Crystal record: Al5PAs4 (I-4m2)

The starting structure is that of AlAs (F-43m), with 1/5 of the As replaced by P in one ordered arrangement.

VASP relaxed the cell in PBEsol, with PBE PAW potentials (Al, P, As), a 370 eV cutoff, Gaussian smearing of 0.02 eV. That geometry also served for the hybrid HSE06 (VASP). A copy was also relaxed with the machine-learned potential PET-MAD-S 1.6.

Computing times, on virtual CPUs of a shared server
Method | k-points | One run
PBEsol (VASP) | 6×6×6 | 65 s on 1 CPU
MS2 (VASP) | 6×6×6 | 5.2 min on 1 CPU
HSE06 (VASP) | 3×3×3 | 4.6 min on 1 CPU
PET-MAD-S 1.6 | n/a | under 1 s on 1 CPU
One run is the wall time to compute the 10-atom cell from scratch, at fixed geometry with those k-points, plus any analysis of its bands, orbitals and charges, which differs between methods.

The HSE06 k-mesh misses a band edge, which was reached by a step of 0.59 eV along the PBEsol bands. The formation energy's elemental references include orthorhombic P.

The crystal is tetragonal (I-4m2). Its primitive cell in POSCAR format:
Al5PAs4
1.0
0 -3.9901 0
-3.9901 0 0
1.995 -1.995 -14.0725
Al P As
5 1 4
Direct
0.7971 0.2029 0.4058
0.2029 0.7971 0.5942
0.6015 0.3985 0.7969
0 0 0
0.3985 0.6015 0.2031
0.25 0.25 0.5
0.6522 0.8478 0.6955
0.0508 0.4492 0.8985
0.4492 0.0508 0.1015
0.8478 0.6522 0.3045

Property | Method and value
Band gap (eV) | PBEsol gives 1.31, HSE06 gives 2.12
Formation energy (eV/atom) | PBEsol gives −0.457, PET-MAD-S 1.6 gives −0.635
Volume per atom (Å³) | PBEsol gives 22.40, PET-MAD-S 1.6 gives 22.43
Mean static permittivity | PBEsol gives 11.4
Bulk modulus (GPa) | PBEsol gives 75, PET-MAD-S 1.6 gives 70

In PBEsol the gap is indirect; the valence edge is mainly As p.

At 0 K, PBEsol finds no imaginary vibration at the zone centre.